Relaxed structures: Si3N4

In Si3N4, one Si atom in 12 (site 2 of 2) was replaced by Cd, Te or Au. All runs used one cell of 28 atoms, in which the atoms and the lattice relaxed.

Si3N4 (P31c), relaxed in r2SCAN+D3(BJ)-ATM:
{"group": "P31c", "cell": {"a": 7.737, "c": 5.609}, "sites": [["N", "2a", 0, 0, 0.2069], ["N", "2b", "1/3", "2/3", 0.0567], ["N", "6c", 0.0029, 0.3181, 0.961], ["N", "6c", 0.0456, 0.6554, 0.7275], ["Si", "6c", 0.082, 0.5696, 0.0003], ["Si", "6c", 0.0862, 0.2535, 0.7077]]}

Cd substituting for Si (site 2 of 2) in Si3N4 (P31c), 1 in 12, spin-polarized, relaxed in r2SCAN:
28
Lattice="0.0032 -0.0049 5.6356 7.9298 -0.08 0.0043 -4.0344 6.9355 -0.008" pbc="T T T"
Si 1.298 3.592 0.01
Si 0.178 6.359 0.015
Si -1.634 3.855 0.068
N -0.085 4.636 0.285
Si 1.708 0.731 1.11
N 0.089 0 1.163
Si 6.657 1.032 1.21
Si 3.627 5.108 1.183
N 5.156 0.19 1.293
N 1.636 2.459 1.3
N 5.101 4.127 1.311
N 2.654 0.039 2.334
N 6.613 2.085 2.6
N 2.734 4.669 2.637
Si 4.24 0.503 2.757
Si 2.324 2.975 2.829
Si 5.291 3.194 2.799
N 3.892 2.2 3.046
Cd -2.439 6.178 3.921
N 7.641 0.049 3.981
Si -0.38 1.814 4.015
Si 2.46 5.747 3.984
N 1.146 2.714 4.108
N 0.897 6.517 4.058
N -2.319 4.145 4.19
N 2.599 4.759 5.447
N 2.704 0.174 5.516
N -1.144 2.193 5.529

Cd substituting for Si (site 2 of 2) in Si3N4 (P31c), 1 in 12, spin-polarized, relaxed in PBEsol:
28
Lattice="0.0061 -0.0021 5.6435 7.9427 -0.0789 0.0083 -4.0399 6.9424 -0.0067" pbc="T T T"
Si 1.292 3.591 0.014
Si 0.185 6.362 0.025
Si -1.641 3.865 0.068
N -0.087 4.642 0.299
Si 1.709 0.724 1.116
Si 6.67 1.035 1.217
Si 3.632 5.114 1.184
N -3.951 6.94 1.152
N 5.166 0.189 1.302
N 1.635 2.458 1.307
N 5.104 4.134 1.312
N 2.662 0.024 2.339
N 6.619 2.092 2.607
N 2.742 4.671 2.641
Si 4.248 0.506 2.77
Si 2.33 2.974 2.838
Si 5.294 3.21 2.808
N 3.898 2.204 3.062
Cd -2.429 6.2 3.933
N 7.669 0.048 3.98
Si -0.378 1.82 4.017
Si 2.473 5.753 3.99
N 1.148 2.72 4.116
N 0.908 6.528 4.072
N -2.314 4.171 4.192
N 2.713 0.178 5.515
N -1.141 2.202 5.535
N 2.6 4.765 5.458

Te substituting for Si (site 2 of 2) in Si3N4 (P31c), 1 in 12, relaxed in r2SCAN:
28
Lattice="-0.057 -0.0658 5.6159 7.883 -0.0758 -0.0787 -4.0068 6.9804 -0.039" pbc="T T T"
Si 1.337 3.619 -0.043
Si -1.562 3.897 0.114
N -0.018 4.673 0.316
Si 1.66 0.676 0.996
Si 6.584 1.023 1.113
Si 3.61 5.141 1.135
N 5.023 0.257 1.171
N 1.689 2.423 1.183
N 5.083 4.128 1.245
N -3.948 6.961 1.195
N 2.605 0.131 2.308
N 6.529 2.019 2.535
N 2.676 4.68 2.564
Si 4.195 0.559 2.697
Si 5.273 3.18 2.742
Si 2.298 2.955 2.756
N 3.876 2.24 3.039
Te -2.562 6.129 3.589
Si 2.381 5.757 3.921
N 0.815 6.513 3.945
Si -0.428 1.791 4.033
N 1.099 2.693 4.032
N 7.538 0.033 4.073
N -2.124 4.195 4.158
N -1.588 6.869 5.226
N 2.56 4.734 5.352
N -1.186 2.174 5.543
Si 0.061 6.299 5.514

Te substituting for Si (site 2 of 2) in Si3N4 (P31c), 1 in 12, relaxed in PBEsol:
28
Lattice="-0.0613 -0.0694 5.6274 7.9049 -0.068 -0.0846 -4.011 6.9832 -0.0405" pbc="T T T"
Si 1.333 3.622 -0.044
Si -1.567 3.913 0.121
N -0.018 4.685 0.315
Si 1.67 0.677 0.981
Si 6.61 1.029 1.107
Si 3.621 5.147 1.133
N 5.049 0.26 1.161
N 1.687 2.426 1.184
N -3.944 6.96 1.21
N 5.1 4.144 1.253
N 2.632 0.119 2.279
N 6.536 2.02 2.541
N 2.698 4.68 2.572
Si 4.219 0.558 2.691
Si 5.274 3.187 2.748
Si 2.303 2.951 2.76
N 3.88 2.237 3.044
Te -2.565 6.135 3.572
Si 2.392 5.759 3.931
N 0.823 6.514 3.943
Si -0.43 1.79 4.044
N 1.099 2.693 4.037
N 7.559 0.032 4.1
N -2.158 4.201 4.176
N -1.584 6.88 5.213
N 2.559 4.734 5.363
Si 0.064 6.308 5.515
N -1.18 2.183 5.56

Te substituting for Si (site 2 of 2) in Si3N4 (P31c), 1 in 12, relaxed in r2SCAN+D3(BJ)-ATM:
28
Lattice="-0.0574 -0.0655 5.6033 7.866 -0.0776 -0.0793 -3.9998 6.9681 -0.0383" pbc="T T T"
Si 1.334 3.612 -0.041
Si -1.559 3.891 0.115
N -0.018 4.665 0.325
Si 1.655 0.674 0.99
Si 6.569 1.019 1.108
Si 3.601 5.13 1.132
N 5.01 0.256 1.168
N 1.685 2.417 1.181
N 5.069 4.117 1.24
N -3.942 6.949 1.193
N 2.599 0.127 2.302
N 6.516 2.015 2.526
N 2.665 4.671 2.556
Si 4.185 0.556 2.693
Si 5.262 3.173 2.736
Si 2.292 2.949 2.752
N 3.867 2.235 3.04
Te -2.561 6.116 3.578
Si 2.374 5.746 3.912
N 0.81 6.498 3.937
Si -0.428 1.79 4.023
N 1.095 2.689 4.024
N 7.522 0.032 4.064
N -2.11 4.191 4.146
N -1.588 6.858 5.21
N 2.555 4.723 5.338
N -1.188 2.17 5.528
Si 0.057 6.287 5.503

Au substituting for Si (site 2 of 2) in Si3N4 (P31c), 1 in 12, spin-polarized, relaxed in PBEsol:
28
Lattice="-0.028 -0.1581 5.5307 7.9436 0.0525 -0.0364 -3.9243 6.879 -0.1753" pbc="T T T"
Si -1.494 3.937 0.152
N 0.064 4.677 0.216
Si 1.649 0.661 0.896
N 0.02 -0.021 1.141
Si 6.613 1.153 1.108
N 1.711 2.407 1.07
Si 3.694 5.177 1.052
N 5.09 0.334 1.152
N 5.31 4.396 1.493
N 2.603 0.18 2.227
N 2.754 4.615 2.41
N 6.597 2.121 2.553
Si 2.336 2.901 2.626
Si 4.219 0.541 2.656
Si 5.286 3.195 2.877
N 3.908 2.223 2.958
Au -2.027 5.711 3.262
Si 2.604 5.689 3.761
N 1.013 6.442 3.756
N 7.736 0.005 3.903
Si -0.325 1.651 3.921
N 1.152 2.624 3.886
N 5.471 4.141 4.275
N -1.418 6.694 4.957
N 2.689 4.637 5.194
Si 0.21 6.202 5.29
N -1.131 2.093 5.426
Si 1.386 3.469 5.403

Au substituting for Si (site 2 of 2) in Si3N4 (P31c), 1 in 12, spin-polarized, relaxed in r2SCAN+D3(BJ)-ATM:
28
Lattice="-0.03 -0.1587 5.5266 7.899 0.0594 -0.0393 -3.896 6.8535 -0.1751" pbc="T T T"
Si -1.486 3.905 0.141
N 0.061 4.658 0.205
Si 1.642 0.658 0.909
Si 3.679 5.164 1.045
Si 6.578 1.152 1.107
N 1.704 2.405 1.066
N 0.022 -0.026 1.172
N 5.058 0.338 1.154
N 5.279 4.366 1.471
N 2.583 0.195 2.234
N 2.743 4.61 2.404
N 6.577 2.128 2.535
Si 2.329 2.895 2.616
Si 4.184 0.548 2.654
N 3.896 2.226 2.947
Si 5.267 3.187 2.861
Au -2.009 5.686 3.263
Si 2.579 5.657 3.754
N 1.01 6.426 3.759
N 7.677 0.016 3.942
Si -0.319 1.663 3.905
N 1.15 2.625 3.877
N 5.451 4.112 4.26
N -1.407 6.696 4.954
N 2.679 4.623 5.187
Si 0.204 6.186 5.29
N -1.124 2.063 5.411
Si 1.385 3.458 5.395
